Relaxed structures: HfZr2TaS8

In a sheet of HfZr2TaS8, one Zr atom in 4 (site 1 of 2) was replaced by Sc, Y or Lu. All runs used one cell of 24 atoms, in which the atoms and the in-plane lattice relaxed.

Sc substituting for Zr (site 1 of 2) in a sheet of HfZr2TaS8, 1 in 4, relaxed in PBEsol:
24
Lattice="-7.0986 -6.1631 0 7.0986 -6.1631 0 0 0 16.0123" pbc="T T F"
S -3.535 -8.231 6.53
S 3.57 -8.218 6.531
S -5.394 -5.179 6.544
S 1.701 -5.166 6.542
S 5.391 -5.146 6.546
S -0.016 -8.136 6.56
S -1.708 -5.151 6.554
S -0.014 -1.981 6.559
Ta 0.019 -12.291 8.003
Hf -1.772 -9.245 8.006
Sc 1.779 -9.245 8.006
Ta 0.019 -6.199 8.009
Zr 3.546 -6.186 8.003
Zr -3.553 -6.14 8.009
Hf -1.8 -3.082 8.006
Zr 1.769 -3.082 8.006
S -0.016 -10.353 9.452
S -5.397 -7.16 9.47
S -1.707 -7.181 9.466
S 5.39 -7.175 9.458
S 1.705 -7.148 9.468
S -0.014 -4.182 9.453
S -3.528 -4.109 9.481
S 3.564 -4.095 9.483

Sc substituting for Zr (site 1 of 2) in a sheet of HfZr2TaS8, 1 in 4, relaxed in r2SCAN:
24
Lattice="-7.2153 -6.2673 0 7.2153 -6.2673 0 0 0 16.0123" pbc="T T F"
S -3.592 -8.374 6.547
S 3.633 -8.359 6.546
S -0.022 -8.267 6.575
S -5.485 -5.271 6.559
S 1.726 -5.255 6.558
S -1.735 -5.235 6.571
S 5.485 -5.229 6.563
S -0.014 -2.008 6.578
Ta 0.022 -12.492 8.005
Hf -1.805 -9.401 8.006
Sc 1.81 -9.401 8.006
Ta 0.022 -6.31 8.007
Zr 3.605 -6.294 8.002
Zr -3.611 -6.241 8.011
Hf -1.831 -3.134 8.006
Zr 1.796 -3.134 8.006
S -0.022 -10.535 9.437
S -1.73 -7.306 9.449
S 5.48 -7.3 9.441
S -0.014 -4.259 9.434
S -5.489 -7.28 9.455
S 1.73 -7.264 9.453
S -3.582 -4.175 9.466
S 3.623 -4.16 9.466

Y substituting for Zr (site 1 of 2) in a sheet of HfZr2TaS8, 1 in 4, relaxed in PBEsol:
24
Lattice="-7.168 -6.2332 0 7.168 -6.2332 0 0 0 16.0123" pbc="T T F"
S -3.579 -8.329 6.545
S 3.7 -8.257 6.502
S -0.104 -8.168 6.537
S -5.445 -5.354 6.539
S 1.711 -5.21 6.542
S -1.744 -5.202 6.568
S 5.464 -5.196 6.557
S -0.007 -2.013 6.571
Hf -1.818 -9.35 8.006
Y 1.793 -9.35 8.006
Ta -7.158 -6.225 8.018
Zr -3.573 -6.233 8.035
Ta 0.01 -6.241 7.994
Zr 3.594 -6.233 7.977
Hf -1.791 -3.117 8.006
Zr 1.783 -3.117 8.006
S 5.424 -7.264 9.444
S -0.007 -4.22 9.441
S -0.104 -10.532 9.475
S -5.457 -7.257 9.47
S -1.704 -7.271 9.456
S 1.723 -7.112 9.473
S -3.468 -4.209 9.51
S 3.589 -4.138 9.467

Y substituting for Zr (site 1 of 2) in a sheet of HfZr2TaS8, 1 in 4, relaxed in r2SCAN:
24
Lattice="-7.2845 -6.3361 0 7.2845 -6.3361 0 0 0 16.0123" pbc="T T F"
S 3.761 -8.397 6.518
S -3.635 -8.471 6.562
S -0.108 -8.297 6.551
S -5.538 -5.444 6.555
S -1.769 -5.284 6.584
S 1.737 -5.298 6.556
S 5.556 -5.277 6.573
S -0.009 -2.041 6.591
Ta 0.012 -12.658 8.022
Hf -1.85 -9.504 8.006
Y 1.822 -9.504 8.006
Ta 0.012 -6.35 7.99
Zr -3.629 -6.333 8.036
Zr 3.655 -6.339 7.976
Hf -1.823 -3.168 8.006
Zr 1.809 -3.168 8.006
S -1.728 -7.395 9.439
S 5.516 -7.389 9.429
S -0.009 -4.295 9.422
S -0.108 -10.711 9.461
S -5.547 -7.375 9.457
S 1.746 -7.228 9.457
S -3.524 -4.275 9.494
S 3.65 -4.201 9.45

Lu substituting for Zr (site 1 of 2) in a sheet of HfZr2TaS8, 1 in 4, relaxed in PBEsol:
24
Lattice="-7.1383 -6.2015 0 7.1383 -6.2015 0 0 0 16.0123" pbc="T T F"
S -3.56 -8.284 6.538
S -0.067 -8.153 6.544
S 3.645 -8.238 6.511
S -5.422 -5.276 6.536
S 1.707 -5.19 6.543
S -1.727 -5.179 6.563
S 5.432 -5.173 6.552
S -0.01 -1.999 6.566
Ta 0.013 -12.384 8.01
Hf -1.797 -9.302 8.006
Lu 1.787 -9.302 8.006
Zr -3.565 -6.192 8.023
Ta 0.013 -6.221 8.002
Zr 3.573 -6.211 7.989
Hf -1.795 -3.101 8.006
Zr 1.778 -3.101 8.006
S 5.411 -7.224 9.45
S -0.01 -4.203 9.447
S -0.067 -10.452 9.469
S -5.431 -7.213 9.469
S -1.706 -7.23 9.46
S 1.716 -7.127 9.476
S -3.494 -4.165 9.501
S 3.578 -4.119 9.474

Lu substituting for Zr (site 1 of 2) in a sheet of HfZr2TaS8, 1 in 4, relaxed in r2SCAN:
24
Lattice="-7.2544 -6.305 0 7.2544 -6.305 0 0 0 16.0123" pbc="T T F"
S 3.705 -8.38 6.527
S -3.616 -8.427 6.555
S -0.071 -8.283 6.559
S -5.514 -5.366 6.552
S -1.753 -5.262 6.579
S 1.732 -5.278 6.558
S 5.525 -5.255 6.568
S -0.011 -2.026 6.585
Ta 0.015 -12.584 8.013
Hf -1.829 -9.457 8.006
Lu 1.816 -9.457 8.006
Zr -3.622 -6.292 8.025
Ta 0.015 -6.331 8
Zr 3.632 -6.318 7.988
Hf -1.827 -3.152 8.006
Zr 1.805 -3.152 8.006
S -1.729 -7.355 9.444
S 5.502 -7.348 9.433
S -0.011 -4.279 9.427
S -0.071 -10.631 9.453
S -5.522 -7.331 9.455
S 1.74 -7.244 9.46
S -3.549 -4.23 9.485
S 3.638 -4.183 9.457
